Relaxed structures: InGa2AlO6

One point defect at a time was put into InGa2AlO6: Ga vacancy (site 1 of 2); Al-on-Ga antisite (site 1 of 2). The perfect cell has 40 atoms. Its lattice was held, and the atoms relaxed.

A neutral Ga vacancy (site 1 of 2) in InGa2AlO6 (R3), 40-atom cell, spin-polarized, relaxed in PBEsol (VASP):
{"group": "R3", "cell": {"a": 10.138, "c": 13.587}, "sites": [["Al", "3a", 0, 0, 0.8516], ["Al", "9b", 0.1659, 0.8278, 0.1811], ["Ga", "3a", 0, 0, 0.1579], ["Ga", "9b", 0.1671, 0.339, 0.4793], ["Ga", "9b", 0.1678, 0.8315, 0.6901], ["In", "3a", 0, 0, 0.6352], ["In", "9b", 0.1735, 0.3494, 0.968], ["O", "9b", 0.0024, 0.3475, 0.7527], ["O", "9b", 0.0084, 0.8533, 0.7575], ["O", "9b", 0.0087, 0.1951, 0.5794], ["O", "9b", 0.0095, 0.8263, 0.0897], ["O", "9b", 0.0101, 0.6974, 0.5865], ["O", "9b", 0.0289, 0.1683, 0.2403], ["O", "9b", 0.1528, 0.6807, 0.092], ["O", "9b", 0.175, 0.0251, 0.9162]]}

A neutral Al-on-Ga antisite (site 1 of 2) in InGa2AlO6 (R3), 40-atom cell, relaxed in PBEsol (VASP):
{"group": "R3", "cell": {"a": 10.138, "c": 13.587}, "sites": [["Al", "3a", 0, 0, 0.3534], ["Al", "3a", 0, 0, 0.8483], ["Al", "9b", 0.0002, 0.4997, 0.8484], ["Ga", "3a", 0, 0, 0.146], ["Ga", "9b", 0.0023, 0.5017, 0.1452], ["Ga", "9b", 0.1665, 0.3334, 0.6901], ["In", "3a", 0, 0, 0.6325], ["In", "9b", 0.1671, 0.8328, 0.9664], ["O", "9b", 0.0046, 0.8492, 0.7559], ["O", "9b", 0.0066, 0.3509, 0.7571], ["O", "9b", 0.0079, 0.1981, 0.5828], ["O", "9b", 0.0081, 0.6979, 0.5815], ["O", "9b", 0.0117, 0.8277, 0.09], ["O", "9b", 0.0246, 0.1569, 0.2517], ["O", "9b", 0.1722, 0.1552, 0.4216], ["O", "9b", 0.1749, 0.0306, 0.9157]]}
